Relaxed structures: MgZn4O5

One point defect at a time was put into MgZn4O5: Mg vacancy; Zn vacancy (site 1 of 2). The perfect cell has 40 atoms. Its lattice was held, and the atoms relaxed.

A neutral Mg vacancy in MgZn4O5 (R-3m), 40-atom cell, spin-polarized, relaxed in PBE (VASP):
{"group": "R-3m", "cell": {"a": 6.113, "c": 37.377}, "sites": [["Mg", "9e", 0, 0.5, 0], ["O", "3b", 0, 0, 0.5], ["O", "6c", 0, 0, 0.0997], ["O", "6c", 0, 0, 0.3018], ["O", "9d", 0, 0.5, 0.5], ["O", "18h", 0.002, 0.501, 0.8997], ["O", "18h", 0.0203, 0.5102, 0.2987], ["Zn", "6c", 0, 0, 0.2013], ["Zn", "6c", 0, 0, 0.4005], ["Zn", "18h", 0.0014, 0.5007, 0.7995], ["Zn", "18h", 0.0101, 0.505, 0.6036]]}

A neutral Zn vacancy (site 1 of 2) in MgZn4O5 (R-3m), 40-atom cell, spin-polarized, relaxed in PBE (VASP):
{"group": "R3m", "cell": {"a": 6.113, "c": 37.377}, "sites": [["Mg", "3a", 0, 0, 0.5005], ["Mg", "9b", 0.1712, 0.3423, 0.8306], ["O", "3a", 0, 0, 0.0002], ["O", "3a", 0, 0, 0.1983], ["O", "3a", 0, 0, 0.3997], ["O", "3a", 0, 0, 0.6], ["O", "3a", 0, 0, 0.8012], ["O", "9b", 0.0017, 0.5009, 0.9996], ["O", "9b", 0.0198, 0.5099, 0.3979], ["O", "9b", 0.1674, 0.3349, 0.9334], ["O", "9b", 0.1678, 0.3356, 0.5328], ["O", "9b", 0.1751, 0.3502, 0.1358], ["Zn", "3a", 0, 0, 0.3004], ["Zn", "3a", 0, 0, 0.6995], ["Zn", "3a", 0, 0, 0.8977], ["Zn", "9b", 0.0005, 0.5002, 0.8985], ["Zn", "9b", 0.0042, 0.5021, 0.1021], ["Zn", "9b", 0.0087, 0.5044, 0.7033], ["Zn", "9b", 0.1672, 0.3345, 0.6331]]}
